Relaxed structures: TaRh

In TaRh, a fraction x of the Ta atoms was replaced by Hf. Every composition used one cell of 8 atoms with 4 of these sites, and the atoms and the lattice relaxed.

TaRh (P21/m), relaxed in MS0 (VASP):
{"group": "P2_1/m", "cell": {"a": 2.804, "b": 4.57, "c": 4.873, "beta": 95.88}, "sites": [["Rh", "2e", 0.4799, 0.75, 0.8199], ["Ta", "2e", 0.0874, 0.75, 0.3101]]}

HfTaRh2 (P-1), relaxed in MS0 (VASP):
{"group": "P-1", "cell": {"a": 5.29, "b": 5.294, "c": 5.302, "alpha": 109.68, "beta": 100.7, "gamma": 100.7}, "sites": [["Hf", "2i", 0.29, 0.9584, 0.2022], ["Rh", "2i", 0.1765, 0.9168, 0.6709], ["Rh", "2i", 0.1926, 0.4335, 0.1778], ["Ta", "2i", 0.2834, 0.4489, 0.7061]]}

HfTaRh2 (P-1), relaxed in r2SCAN (our DFT code):
{"group": "P-1", "cell": {"a": 5.304, "b": 5.321, "c": 5.328, "alpha": 108.96, "beta": 100.7, "gamma": 100.71}, "sites": [["Hf", "2i", 0.2888, 0.9563, 0.2005], ["Rh", "2i", 0.1776, 0.9152, 0.6697], ["Rh", "2i", 0.1944, 0.4327, 0.1772], ["Ta", "2i", 0.2843, 0.4478, 0.705]]}

HfTaRh2 (P-1), relaxed in HSE06 (our DFT code):
{"group": "P-1", "cell": {"a": 5.288, "b": 5.305, "c": 5.314, "alpha": 109.25, "beta": 100.1, "gamma": 100.15}, "sites": [["Hf", "2i", 0.2877, 0.9529, 0.1976], ["Rh", "2i", 0.178, 0.9151, 0.6682], ["Rh", "2i", 0.1922, 0.4298, 0.1757], ["Ta", "2i", 0.2836, 0.4449, 0.702]]}

Hf3TaRh4 (Cm), relaxed in r2SCAN (our DFT code):
{"group": "Cm", "cell": {"a": 6.213, "b": 8.807, "c": 5.341, "beta": 110.09}, "sites": [["Hf", "2a", 0.0441, 0.5, 0.7149], ["Hf", "4b", 0.2054, 0.2528, 0.2844], ["Rh", "2a", 0.4211, 0, 0.1773], ["Rh", "2a", 0.4338, 0.5, 0.1952], ["Rh", "4b", 0.3222, 0.2523, 0.813], ["Ta", "2a", 0.0457, 0, 0.7177]]}

HfRh (P21/m), relaxed in PBEsol (our DFT code):
{"group": "P2_1/m", "cell": {"a": 3.119, "b": 4.434, "c": 5.166, "beta": 105.51}, "sites": [["Hf", "2e", 0.1298, 0.75, 0.2834], ["Rh", "2e", 0.4174, 0.75, 0.815]]}

HfRh (P21/m), relaxed in MS0 (VASP):
{"group": "P2_1/m", "cell": {"a": 3.106, "b": 4.435, "c": 5.168, "beta": 105.11}, "sites": [["Hf", "2e", 0.1273, 0.75, 0.2824], ["Rh", "2e", 0.4185, 0.75, 0.8153]]}

HfRh (P21/m), relaxed in r2SCAN (our DFT code):
{"group": "P2_1/m", "cell": {"a": 3.144, "b": 4.461, "c": 5.194, "beta": 105.74}, "sites": [["Hf", "2e", 0.1303, 0.75, 0.282], ["Rh", "2e", 0.4158, 0.75, 0.8137]]}
